Relaxed structures: CaMg2Cu2

In CaMg2Cu2, every Ca atom was replaced by Sr, Cd, Ba or La. Each began in the structure of CaMg2Cu2, and the atoms and the lattice relaxed within its symmetry.

CaMg2Cu2 (I4/mmm), relaxed in LDA (VASP):
{"group": "I4/mmm", "cell": {"a": 4.101, "c": 11.43}, "sites": [["Ca", "2a", 0, 0, 0], ["Cu", "4e", 0, 0, 0.398], ["Mg", "4d", 0, 0.5, 0.25]]}

CaMg2Cu2 (I4/mmm), relaxed in MS1 (VASP):
{"group": "I4/mmm", "cell": {"a": 4.222, "c": 11.623}, "sites": [["Ca", "2a", 0, 0, 0], ["Cu", "4e", 0, 0, 0.3976], ["Mg", "4d", 0, 0.5, 0.25]]}

CaMg2Cu2 (I4/mmm), relaxed in HSE06 (our DFT code):
{"group": "I4/mmm", "cell": {"a": 4.251, "c": 11.734}, "sites": [["Ca", "2a", 0, 0, 0], ["Cu", "4e", 0, 0, 0.3965], ["Mg", "4d", 0, 0.5, 0.25]]}

CaMg2Cu2 (I4/mmm), relaxed in optB88-vdW (SIESTA):
{"group": "I4/mmm", "cell": {"a": 4.188, "c": 11.631}, "sites": [["Ca", "2a", 0, 0, 0], ["Cu", "4e", 0, 0, 0.3973], ["Mg", "4d", 0, 0.5, 0.25]]}

SrMg2Cu2 (I4/mmm), relaxed in r2SCAN (our DFT code):
{"group": "I4/mmm", "cell": {"a": 4.33, "c": 11.756}, "sites": [["Cu", "4e", 0, 0, 0.3957], ["Mg", "4d", 0, 0.5, 0.25], ["Sr", "2a", 0, 0, 0]]}

SrMg2Cu2 (I4/mmm), relaxed in MS1 (VASP):
{"group": "I4/mmm", "cell": {"a": 4.341, "c": 11.796}, "sites": [["Cu", "4e", 0, 0, 0.3964], ["Mg", "4d", 0, 0.5, 0.25], ["Sr", "2a", 0, 0, 0]]}

SrMg2Cu2 (I4/mmm), relaxed in HSE06 (our DFT code):
{"group": "I4/mmm", "cell": {"a": 4.406, "c": 11.782}, "sites": [["Cu", "4e", 0, 0, 0.3935], ["Mg", "4d", 0, 0.5, 0.25], ["Sr", "2a", 0, 0, 0]]}

SrMg2Cu2 (I4/mmm), relaxed in optB88-vdW (SIESTA):
{"group": "I4/mmm", "cell": {"a": 4.321, "c": 11.767}, "sites": [["Cu", "4e", 0, 0, 0.3947], ["Mg", "4d", 0, 0.5, 0.25], ["Sr", "2a", 0, 0, 0]]}

CdMg2Cu2 (I4/mmm), unstable to distortion according to a learned potential, relaxed in PBEsol (our DFT code):
{"group": "I4/mmm", "cell": {"a": 3.962, "c": 11.428}, "sites": [["Cd", "2a", 0, 0, 0], ["Cu", "4e", 0, 0, 0.4002], ["Mg", "4d", 0, 0.5, 0.25]]}

CdMg2Cu2 (I4/mmm), unstable to distortion according to a learned potential, relaxed in MS1 (VASP):
{"group": "I4/mmm", "cell": {"a": 4.011, "c": 11.313}, "sites": [["Cd", "2a", 0, 0, 0], ["Cu", "4e", 0, 0, 0.3994], ["Mg", "4d", 0, 0.5, 0.25]]}

CdMg2Cu2 (I4/mmm), unstable to distortion according to a learned potential, relaxed in HSE06 (our DFT code):
{"group": "I4/mmm", "cell": {"a": 4.025, "c": 11.673}, "sites": [["Cd", "2a", 0, 0, 0], ["Cu", "4e", 0, 0, 0.3996], ["Mg", "4d", 0, 0.5, 0.25]]}

CdMg2Cu2 (I4/mmm), unstable to distortion according to a learned potential, relaxed in optB88-vdW (SIESTA):
{"group": "I4/mmm", "cell": {"a": 4.018, "c": 11.464}, "sites": [["Cd", "2a", 0, 0, 0], ["Cu", "4e", 0, 0, 0.3989], ["Mg", "4d", 0, 0.5, 0.25]]}

BaMg2Cu2 (I4/mmm), relaxed in r2SCAN (our DFT code):
{"group": "I4/mmm", "cell": {"a": 4.404, "c": 12.17}, "sites": [["Ba", "2a", 0, 0, 0], ["Cu", "4e", 0, 0, 0.3923], ["Mg", "4d", 0, 0.5, 0.25]]}

BaMg2Cu2 (I4/mmm), relaxed in PBEsol (our DFT code):
{"group": "I4/mmm", "cell": {"a": 4.359, "c": 11.96}, "sites": [["Ba", "2a", 0, 0, 0], ["Cu", "4e", 0, 0, 0.3938], ["Mg", "4d", 0, 0.5, 0.25]]}

BaMg2Cu2 (I4/mmm), relaxed in MS1 (VASP):
{"group": "I4/mmm", "cell": {"a": 4.405, "c": 12.151}, "sites": [["Ba", "2a", 0, 0, 0], ["Cu", "4e", 0, 0, 0.3925], ["Mg", "4d", 0, 0.5, 0.25]]}

BaMg2Cu2 (I4/mmm), relaxed in HSE06 (our DFT code):
{"group": "I4/mmm", "cell": {"a": 4.508, "c": 12.074}, "sites": [["Ba", "2a", 0, 0, 0], ["Cu", "4e", 0, 0, 0.3895], ["Mg", "4d", 0, 0.5, 0.25]]}

BaMg2Cu2 (I4/mmm), relaxed in optB88-vdW (SIESTA):
{"group": "I4/mmm", "cell": {"a": 4.414, "c": 12.09}, "sites": [["Ba", "2a", 0, 0, 0], ["Cu", "4e", 0, 0, 0.3902], ["Mg", "4d", 0, 0.5, 0.25]]}

LaMg2Cu2 (I4/mmm), relaxed in r2SCAN (our DFT code):
{"group": "I4/mmm", "cell": {"a": 4.136, "c": 12.313}, "sites": [["Cu", "4e", 0, 0, 0.3989], ["La", "2a", 0, 0, 0], ["Mg", "4d", 0, 0.5, 0.25]]}

LaMg2Cu2 (I4/mmm), relaxed in PBEsol (our DFT code):
{"group": "I4/mmm", "cell": {"a": 4.092, "c": 12.213}, "sites": [["Cu", "4e", 0, 0, 0.3993], ["La", "2a", 0, 0, 0], ["Mg", "4d", 0, 0.5, 0.25]]}

LaMg2Cu2 (I4/mmm), relaxed in LDA (VASP):
{"group": "I4/mmm", "cell": {"a": 4.04, "c": 12.086}, "sites": [["Cu", "4e", 0, 0, 0.399], ["La", "2a", 0, 0, 0], ["Mg", "4d", 0, 0.5, 0.25]]}

LaMg2Cu2 (I4/mmm), relaxed in HSE06 (our DFT code):
{"group": "I4/mmm", "cell": {"a": 4.205, "c": 12.255}, "sites": [["Cu", "4e", 0, 0, 0.3969], ["La", "2a", 0, 0, 0], ["Mg", "4d", 0, 0.5, 0.25]]}

LaMg2Cu2 (I4/mmm), relaxed in optB88-vdW (SIESTA):
{"group": "I4/mmm", "cell": {"a": 4.13, "c": 12.257}, "sites": [["Cu", "4e", 0, 0, 0.3982], ["La", "2a", 0, 0, 0], ["Mg", "4d", 0, 0.5, 0.25]]}

BaMg2Cu2 (I4/mmm), held on the lattice of CaMg2Cu2, relaxed in r2SCAN (our DFT code):
{"group": "I4/mmm", "cell": {"a": 4.193, "c": 11.625}, "sites": [["Ba", "2a", 0, 0, 0], ["Cu", "4e", 0, 0, 0.3924], ["Mg", "4d", 0, 0.5, 0.25]]}

BaMg2Cu2 (I4/mmm), held on the lattice of CaMg2Cu2, relaxed in PBEsol (our DFT code):
{"group": "I4/mmm", "cell": {"a": 4.16, "c": 11.591}, "sites": [["Ba", "2a", 0, 0, 0], ["Cu", "4e", 0, 0, 0.3936], ["Mg", "4d", 0, 0.5, 0.25]]}

BaMg2Cu2 (I4/mmm), held on the lattice of CaMg2Cu2, relaxed in MS1 (VASP):
{"group": "I4/mmm", "cell": {"a": 4.222, "c": 11.63}, "sites": [["Ba", "2a", 0, 0, 0], ["Cu", "4e", 0, 0, 0.3925], ["Mg", "4d", 0, 0.5, 0.25]]}

BaMg2Cu2 (I4/mmm), held on the lattice of CaMg2Cu2, relaxed in HSE06 (our DFT code):
{"group": "I4/mmm", "cell": {"a": 4.251, "c": 11.737}, "sites": [["Ba", "2a", 0, 0, 0], ["Cu", "4e", 0, 0, 0.3909], ["Mg", "4d", 0, 0.5, 0.25]]}

BaMg2Cu2 (I4/mmm), held on the lattice of CaMg2Cu2, relaxed in optB88-vdW (SIESTA):
{"group": "I4/mmm", "cell": {"a": 4.188, "c": 11.633}, "sites": [["Ba", "2a", 0, 0, 0], ["Cu", "4e", 0, 0, 0.3908], ["Mg", "4d", 0, 0.5, 0.25]]}
